Computed properties of CuPtAl3 (P2/m)

This crystal was derived from Cu2Al3 (P-3m1) by making a 1 + 1 superlattice of Cu and Pt (11-20) planes.

The geometry is from r2SCAN (our DFT code, 500 eV cutoff) under symmetry constraints. Values from PBEsol (our DFT code), the machine-learned potential MACE-MPA-0 and the hybrid HISS (our DFT code) follow a separate relaxation.

Computing times, on virtual CPUs of a shared AMD EPYC server
Method | k-points | One run
r2SCAN (our DFT code) | 7×6×4 | 64 s on 1 CPU
r2SCAN (GPAW) | 7×6×4 | not given
PBEsol (our DFT code) | 7×6×4 | 37 s on 1 CPU
OFR2 (VASP) | 7×6×4 | not given
r2SCAN+SOC (our DFT code) | 7×6×4 | 71 s on 2 CPUs
HSE06 (our DFT code) | 7×6×4 | 83 s on 4 CPUs
HISS (our DFT code) | 7×6×4 | 95 s on 4 CPUs
MACE-MPA-0 | n/a | under 1 s on 1 CPU
One run is the wall time to compute the 10-atom cell from scratch, at fixed geometry with those k-points, plus any analysis of its bands, orbitals and charges, which differs between methods.

HISS tends to make a metal's bands too wide and its moments too large, so a GGA is often nearer to measurement. HISS is a doubly range-separated hybrid on PBE, with exact exchange only at middle range. The density of states is a broadened average over interpolated bands, and can be 20% or more from the value at the Fermi level itself.

The crystal is monoclinic (P2/m). Its primitive cell in POSCAR format:
CuPtAl3
1.0
0 0 4.184
5.0352 -0.0118 0
-0.0168 7.289 0
Al Pt Cu
6 2 2
Direct
0 0 0
0.5 0 0.5
0 0.3511 0.6648
0.5 0.3575 0.1643
0 0.6489 0.3352
0.5 0.6425 0.8357
0 0.842 0.6742
0 0.158 0.3258
0.5 0.8453 0.163
0.5 0.1547 0.837

Property | r2SCAN | PBEsol | MACE-MPA-0 | HISS
Formation energy (eV/atom) | −0.656 | −0.599 | −0.600 | n/a
Volume per atom (Å³) | 15.36 | 15.29 | 15.49 | 15.33
Bulk modulus (GPa) | n/a | 139 | 139 | n/a
Density of states within 0.4 eV of E_F (states/eV per atom) | 0.19 | 0.21 | n/a | 0.15
Shear modulus (GPa) | n/a | 76 | 66 | n/a
Debye temperature from elasticity (K) | n/a | 429 | 402 | n/a

It has no band gap in r2SCAN. It has none in HSE06 or HISS either.

At 0 K, PBEsol finds no imaginary vibration at the zone centre.